Ho2Fe7Ag4In12 (Cmmm)

The starting structure is that of Dy2Pt7In16 (Cmmm), with Dy replaced by Ho, Pt replaced by Fe, and the In on one of its sites replaced by Ag.

Method
VASP relaxed the atoms and the lattice in PBE, with PBE PAW potentials (Fe_pv, Ag, In_d, Ho_3), a 520 eV cutoff, Gaussian smearing of 0.1 eV and 3×3×6 k-points along the computed cell's own vectors. The spins are collinear and spin–orbit coupling is left out, so no moment has an orbital part. An atom's moment is the part within a sphere round it, so the atoms' moments needn't add up to the cell's. In a test, such moments on V to Ni lay typically 0.2 to 0.4 μB from measured ordered moments. In a test, a search of spin orders like the one below ended with antiparallel spins for three in four known antiferromagnets, and with parallel ones for seven in eight ferromagnets.

Computing times, on virtual CPUs of a shared server
Method | k-points | Work | Runs | Total CPU time
PBE (VASP) | 3×3×6 | 1 cell of 25 atoms, relaxed | 8 | 15 h
A total includes any relaxation, mostly from another method's geometry, and further runs for band edges, spin states, other properties or references, whose cells and meshes can differ.

The 4f electrons of Ho are frozen in the core, as in Ho³⁺, so no computed moment includes theirs. By Hund's rules the free ion has 10 μB, from spin and orbit together, and a crystal's field can lower that. The PBE formation energy is against the pure elements, each relaxed by the same method, and has no fitted corrections. In a test on known compounds, such values lay typically 0.05 eV per atom from measured enthalpies, and over 0.18 in one case of ten.

Structure
The crystal is orthorhombic, Cmmm (No. 65), with a = 12.410 Å, b = 18.902 Å, c = 4.406 Å. These and the sites are of the conventional cell, and the computed one has 25 atoms.

Element | Site | Position | Spin moment in PBE, without the 4f electrons of Ho (μB)
Fe | 2c | 0, 1/2, 1/2 | −2.43
Fe | 4j | 0, 0.2761, 1/2 | −2.39
Fe | 8p | 0.2238, 0.1136, 0 | 2.48
Ag | 8q | 0.1210, 0.1585, 1/2 | 0.00
In | 4g | 0.3692, 0, 0 | 0.01
In | 8q | 0.3607, 0.1182, 1/2 | 0.01
In | 8p | 0.1305, 0.2622, 0 | 0.01
In | 4i | 0, 0.0864, 0 | −0.04
Ho | 4h | 0.1718, 0, 1/2 | −0.15

Results
Net spin moment of the 25-atom cell, without the 4f electrons of Ho: PBE gives 2.39 μB
Formation energy: PBE gives 0.141 eV/atom
Volume: PBE gives 20.67 Å³ per atom

In PBE the state given has antiparallel spins that don't cancel, and no gap or one of under 0.1 eV. Its spins started with sizes of 3 μB on Fe. The crystal was first relaxed from a start with parallel spins, and two other patterns of signs were then tried at that geometry. The lower lay 10 meV per atom of Fe below the first state, so it was relaxed in its turn and is the one given. The first had parallel spins, with a net moment of 16.27 μB for this cell. So small a difference leaves the true order open. The relaxation kept the symmetry of the atoms and their starting spins. Any distortions of under 0.02 Å were then averaged out.

As the formation energy is positive, the crystal is unstable against its elements in this method.